Relaxed structures: Mn2FeSn

Films of Mn2FeSn with (110) faces were cut to different thicknesses. Each has the bulk's composition, and bare surfaces. The in-plane lattice was held at the bulk's, and all atoms relaxed.

Mn2FeSn (F-43m), spin-polarized, relaxed in r2SCAN+rVV10:
{"group": "F-43m", "cell": {"a": 6.168}, "sites": [["Fe", "4b", 0, 0, 0.5], ["Mn", "4a", 0, 0, 0], ["Mn", "4c", 0.25, 0.25, 0.25], ["Sn", "4d", 0.25, 0.25, 0.75]]}

The (110) surface of Mn2FeSn (F-43m), 4.2 Å film, spin-polarized, relaxed in r2SCAN:
8
Lattice="6.2023 0 0 0 4.3857 0 0 0 15.0945" pbc="T T F"
Sn 1.414 0 5.99
Mn 4.807 0 6.104
Mn 3.101 2.193 6.551
Fe 6.184 2.193 6.961
Fe 3.083 0 8.133
Mn 0 0 8.543
Mn 1.705 2.193 8.99
Sn 4.515 2.193 9.104

The (110) surface of Mn2FeSn (F-43m), 4.2 Å film, spin-polarized, relaxed in PBEsol:
8
Lattice="5.9241 0 0 0 4.1889 0 0 0 15.0945" pbc="T T F"
Sn 1.4 0 5.995
Mn 4.506 0 6.224
Mn 2.921 2.094 6.737
Fe 0.059 2.094 6.946
Fe 3.021 0 8.148
Mn 5.883 0 8.357
Mn 1.544 2.094 8.87
Sn 4.362 2.094 9.1

The (110) surface of Mn2FeSn (F-43m), 4.2 Å film, spin-polarized, relaxed in r2SCAN+rVV10:
8
Lattice="6.1679 0 0 0 4.3614 0 0 0 15.0945" pbc="T T F"
Sn 1.409 0 5.987
Mn 4.775 0 6.094
Mn 3.082 2.181 6.562
Fe 6.154 2.181 6.962
Fe 3.07 0 8.133
Mn 6.166 0 8.532
Mn 1.691 2.181 9.001
Sn 4.493 2.181 9.107

The (110) surface of Mn2FeSn (F-43m), 6.3 Å film, spin-polarized, relaxed in r2SCAN:
12
Lattice="6.2023 0 0 0 4.3857 0 0 0 17.1889" pbc="T T F"
Sn 1.513 0 6.11
Mn 3.077 2.193 6.176
Mn 4.663 0 6.582
Fe 0.068 2.193 6.613
Mn 0.177 0 8.594
Fe 2.887 0 8.594
Mn 1.703 2.193 8.594
Sn 4.502 2.193 8.594
Mn 4.663 0 10.607
Fe 0.068 2.193 10.576
Mn 3.077 2.193 11.013
Sn 1.513 0 11.079

The (110) surface of Mn2FeSn (F-43m), 6.3 Å film, spin-polarized, relaxed in PBEsol:
12
Lattice="5.9241 0 0 0 4.1889 0 0 0 17.1889" pbc="T T F"
Sn 1.387 0 6.047
Mn 2.887 2.094 6.388
Mn 4.503 0 6.635
Fe 0.124 2.094 6.824
Mn 0.246 0 8.594
Fe 2.753 0 8.594
Mn 1.56 2.094 8.594
Sn 4.296 2.094 8.594
Fe 0.124 2.094 10.365
Mn 4.503 0 10.554
Mn 2.887 2.094 10.801
Sn 1.387 0 11.142

The (110) surface of Mn2FeSn (F-43m), 6.3 Å film, spin-polarized, relaxed in r2SCAN+rVV10:
12
Lattice="6.1679 0 0 0 4.3614 0 0 0 17.1889" pbc="T T F"
Sn 1.505 0 6.117
Mn 3.066 2.181 6.181
Mn 4.639 0 6.58
Fe 0.064 2.181 6.617
Mn 0.173 0 8.594
Fe 2.87 0 8.594
Mn 1.689 2.181 8.594
Sn 4.477 2.181 8.594
Mn 4.639 0 10.609
Fe 0.064 2.181 10.572
Mn 3.066 2.181 11.007
Sn 1.505 0 11.072

The (110) surface of Mn2FeSn (F-43m), 8.4 Å film, spin-polarized, relaxed in r2SCAN:
16
Lattice="6.2023 0 0 0 4.3857 0 0 0 19.2834" pbc="T T F"
Sn 1.418 0 5.629
Mn 4.725 0 6.263
Mn 2.895 2.193 6.428
Fe 0.323 2.193 6.699
Fe 2.824 0 8.098
Mn 0.224 0 8.23
Sn 4.63 2.193 8.562
Mn 1.567 2.193 8.949
Mn 4.668 0 10.334
Sn 1.529 0 10.721
Mn 3.325 2.193 11.054
Fe 5.925 2.193 11.185
Fe 3.424 0 12.584
Mn 5.996 0 12.855
Mn 1.624 2.193 13.021
Sn 4.519 2.193 13.654

The (110) surface of Mn2FeSn (F-43m), 8.4 Å film, spin-polarized, relaxed in PBEsol:
16
Lattice="5.9241 0 0 0 4.1889 0 0 0 19.2834" pbc="T T F"
Sn 1.435 0 5.707
Mn 4.449 0 6.381
Mn 2.728 2.094 6.64
Fe 0.209 2.094 6.755
Mn 0.27 0 8.201
Fe 2.773 0 8.289
Sn 4.43 2.094 8.662
Mn 1.479 2.094 8.832
Mn 4.441 0 10.451
Sn 1.468 0 10.621
Fe 5.735 2.094 10.994
Mn 3.232 2.094 11.082
Fe 3.171 0 12.528
Mn 5.69 0 12.643
Mn 1.487 2.094 12.903
Sn 4.397 2.094 13.576

The (110) surface of Mn2FeSn (F-43m), 8.4 Å film, spin-polarized, relaxed in r2SCAN+rVV10:
16
Lattice="6.1679 0 0 0 4.3614 0 0 0 19.2834" pbc="T T F"
Sn 1.414 0 5.642
Mn 4.704 0 6.254
Mn 2.893 2.181 6.43
Fe 0.309 2.181 6.705
Fe 2.811 0 8.108
Mn 0.214 0 8.233
Sn 4.601 2.181 8.574
Mn 1.557 2.181 8.943
Mn 4.641 0 10.34
Sn 1.517 0 10.71
Mn 3.298 2.181 11.05
Fe 5.895 2.181 11.175
Fe 3.393 0 12.578
Mn 5.977 0 12.853
Mn 1.62 2.181 13.03
Sn 4.498 2.181 13.641
